Relaxed structures: Ti5Ir

The crystal structure of Ti5Ir was changed from C2/m to Cmmm or P4/mmm. The composition was held, and the atoms and the lattice relaxed within each structure's symmetry.

Ti5Ir (C2/m), relaxed in r2SCAN:
{"group": "C2/m", "cell": {"a": 10.117, "b": 3.063, "c": 6.668, "beta": 109.83}, "sites": [["Ir", "2c", 0, 0, 0.5], ["Ti", "2a", 0, 0, 0], ["Ti", "4i", 0.1548, 0.5, 0.3476], ["Ti", "4i", 0.1689, 0.5, 0.8209]]}

Ti5Ir (C2/m), relaxed in PBEsol:
{"group": "C2/m", "cell": {"a": 10.047, "b": 3.026, "c": 6.587, "beta": 109.78}, "sites": [["Ir", "2c", 0, 0, 0.5], ["Ti", "2a", 0, 0, 0], ["Ti", "4i", 0.1572, 0.5, 0.3454], ["Ti", "4i", 0.1679, 0.5, 0.8214]]}

Ti5Ir (C2/m), relaxed in r2SCAN+D3(BJ)-ATM:
{"group": "C2/m", "cell": {"a": 10.084, "b": 3.052, "c": 6.636, "beta": 109.81}, "sites": [["Ir", "2c", 0, 0, 0.5], ["Ti", "2a", 0, 0, 0], ["Ti", "4i", 0.1553, 0.5, 0.347], ["Ti", "4i", 0.1687, 0.5, 0.8212]]}

Ti5Ir (Cmmm), unstable to distortion according to a learned potential, relaxed in r2SCAN:
{"group": "Cmmm", "cell": {"a": 4.52, "b": 9.36, "c": 4.53}, "sites": [["Ir", "2c", 0, 0.5, 0.5], ["Ti", "2a", 0, 0, 0], ["Ti", "4i", 0, 0.3381, 0], ["Ti", "4j", 0, 0.1548, 0.5]]}

Ti5Ir (Cmmm), unstable to distortion according to a learned potential, relaxed in PBEsol:
{"group": "Cmmm", "cell": {"a": 4.484, "b": 9.278, "c": 4.477}, "sites": [["Ir", "2c", 0, 0.5, 0.5], ["Ti", "2a", 0, 0, 0], ["Ti", "4i", 0, 0.3377, 0], ["Ti", "4j", 0, 0.1556, 0.5]]}

Ti5Ir (Cmmm), unstable to distortion according to a learned potential, relaxed in r2SCAN+D3(BJ)-ATM:
{"group": "Cmmm", "cell": {"a": 4.505, "b": 9.327, "c": 4.512}, "sites": [["Ir", "2c", 0, 0.5, 0.5], ["Ti", "2a", 0, 0, 0], ["Ti", "4i", 0, 0.338, 0], ["Ti", "4j", 0, 0.1551, 0.5]]}

Ti5Ir (P4/mmm), relaxed in r2SCAN+D3(BJ)-ATM:
{"group": "P4/mmm", "cell": {"a": 3.03, "c": 10.564}, "sites": [["Ir", "1d", 0.5, 0.5, 0.5], ["Ti", "1a", 0, 0, 0], ["Ti", "2g", 0, 0, 0.3493], ["Ti", "2h", 0.5, 0.5, 0.1804]]}
